Computed properties of Sn2CdZn2Se5 (R3m)

Sn2CdZn2Se5 was derived from Pb2CdZn2Te5 (R3m; itself made from PbTe by substitution) by replacing Pb by Sn, then replacing Te by Se.

Method
We optimised the atoms and lattice with plane-wave PBE in VASP, keeping the symmetry.

Computing times, on virtual CPUs of a shared server
Method | k-points | One run
PBE (VASP) | 9×9×9 | 3.2 min on 6 CPUs
r2SCAN (VASP) | 9×9×9 | 12 min on 16 CPUs
One run is the wall time to compute the 10-atom cell from scratch, at fixed geometry with those k-points, plus any analysis of its bands, orbitals and charges, which differs between methods.

A machine-learned potential finds that this structure, once disturbed, distorts and gains at least 142 meV per atom. The density of states is a broadened average over interpolated bands, and can be 20% or more from the value at the Fermi level itself.

Structure
The crystal is trigonal (R3m). Its primitive cell in fractional coordinates:
a, b, c = 4.031, 4.031, 16.812 Å; α, β, γ = 96.89°, 90°, 120°
Zn 0.694 0.3879 0.0819
Zn 0.3015 0.6031 0.9046
Cd 0.906 0.812 0.718
Se 0.9997 0.9994 0.9991
Se 0.3913 0.7826 0.1739
Se 0.7986 0.5973 0.3959
Se 0.2061 0.4121 0.6182
Se 0.6065 0.213 0.8196
Sn 0.0941 0.1882 0.2823
Sn 0.5022 0.0044 0.5066

Properties
Property | PBE
Formation energy (eV/atom) | −0.410
Volume per atom (Å³) | 23.44
Density of states at E_F (states/eV per atom) | 0.13

It has no band gap in PBE. The machine-learned potential MACE-MPA-0 has no result, as it relaxes the crystal to another structure.